Tetragonal NaSi5 from first principles

NaSi5 was derived from NaSn5 (P-421m) by replacing Sn by Si.

How was it computed?
VASP relaxed the cell in r2SCAN, with PBE PAW potentials (Na_pv, Si), a 500 eV cutoff, Gaussian smearing of 0.1 eV. A copy was also relaxed with PBEsol (Quantum ESPRESSO) and the machine-learned potential PET-OMat-S.

Computing times, on virtual CPUs of a shared Intel Xeon server
Method | k-points | One run
r2SCAN (VASP) | 6×6×4 | not given
PBEsol (Quantum ESPRESSO) | 6×6×4 | 2 min on 8 CPUs
PET-OMat-S | n/a | under 1 s on 1 CPU
One run is the wall time to compute the 12-atom cell from scratch, at fixed geometry with those k-points, plus any analysis of its bands, orbitals and charges, which differs between methods.

The density of states is a broadened average over interpolated bands, and can be 20% or more from the value at the Fermi level itself. A review of the runs doubts the density of states, as the k-mesh, or the interpolation on it, may be too coarse.

Where are the atoms?
{"space_group": "P-421m (No. 113)", "abc_angstrom": [5.365, 5.365, 7.543], "angles": [90, 90, 90], "sites": [["Na", "2c", 0.5, 0, 0.2054], ["Si", "4e", 0.1525, 0.3475, 0.1731], ["Si", "4e", 0.2371, 0.2629, 0.4795], ["Si", "2a", 0, 0, 0]]}

What does the calculation predict?
Property | Method and value
Formation energy (eV/atom) | r2SCAN gives 0.165, PBEsol gives 0.112, PET-OMat-S gives 0.159
Volume per atom (Å³) | r2SCAN gives 18.09, PBEsol gives 17.83, PET-OMat-S gives 18.34
Bulk modulus (GPa) | PET-OMat-S gives 69
Density of states within 0.4 eV of E_F (states/eV per atom) | r2SCAN gives 0.21, PBEsol gives 0.23

It has no band gap in r2SCAN, and the states at the Fermi level are mainly Si p and Si s.

What is known of its stability?
At 0 K, PET-OMat-S finds no imaginary vibration in a supercell of 48 atoms. In r2SCAN it is unstable against its elements.